Crystal record: Ba2ZnCd3O6 (C2)

This crystal was derived from BaZn2O3 (Immm) by replacing 75% of the Zn by Cd in an ordered pattern.

The geometry is from r2SCAN (500 eV cutoff) under symmetry constraints. Single-point runs followed with the hybrid HSE06 and the hybrid HISS+SOC. Values from PBEsol follow a separate relaxation.

Computing times, on virtual CPUs of a shared AMD EPYC server
Method | k-points | One run
r2SCAN | 5×4×5 | 1.9 min on 1 CPU
PBEsol | 5×4×5 | 64 s on 1 CPU
r2SCAN+D3(BJ)-ATM | 5×4×5 | 64 s on 1 CPU
HSE06 | 3×3×3 | 76 s on 1 CPU
HISS+SOC | 3×3×3 | 3.8 min on 4 CPUs
One run is the wall time to compute the 12-atom cell from scratch, at fixed geometry with those k-points, plus any analysis of its bands, orbitals and charges, which differs between methods.

HISS is a doubly range-separated hybrid on PBE, with exact exchange only at middle range.

The crystal is monoclinic (C2). Its primitive cell in fractional coordinates:
a, b, c = 5.772, 5.779, 6.382 Å; α, β, γ = 83.98°, 116.89°, 103.41°
O 0.9875 0.5 0.9749
O 0.5008 0 0.0016
O 0.5659 0.7449 0.6191
O 0.0532 0.2551 0.6191
O 0.9376 0.7286 0.4072
O 0.4696 0.2714 0.4072
Cd 0.1843 0.5 0.3686
Cd 0.6894 0 0.3788
Cd 0.3103 0 0.6206
Zn 0.8119 0.5 0.6239
Ba 0.9924 0 0.9848
Ba 0.4971 0.5 0.9943

Ba has 8 O at 2.74 to 3.08 Å; Zn has 5 O at 2.00 to 2.21 Å; Cd has 5 O at 2.15 to 2.32 Å.

Property | Method and value
Band gap (eV) | r2SCAN gives 1.05, HSE06 gives 1.90, PBEsol gives 0.56, HISS+SOC gives 2.63
Formation energy (eV/atom) | r2SCAN gives −1.818, PBEsol gives −1.652
Volume per atom (Å³) | r2SCAN gives 15.39, PBEsol gives 15.10
Harmonic-mean electron mass (m_e) | r2SCAN gives 0.277, PBEsol gives 0.242

In r2SCAN the gap is direct in this ordered cell; the valence edge is mainly O p; the conduction edge is mainly Cd s, Ba s and O s.

At 0 K, r2SCAN finds no imaginary vibration at the zone centre, though PBEsol finds it unstable, with imaginary vibration at the zone centre (down to 36i cm⁻¹).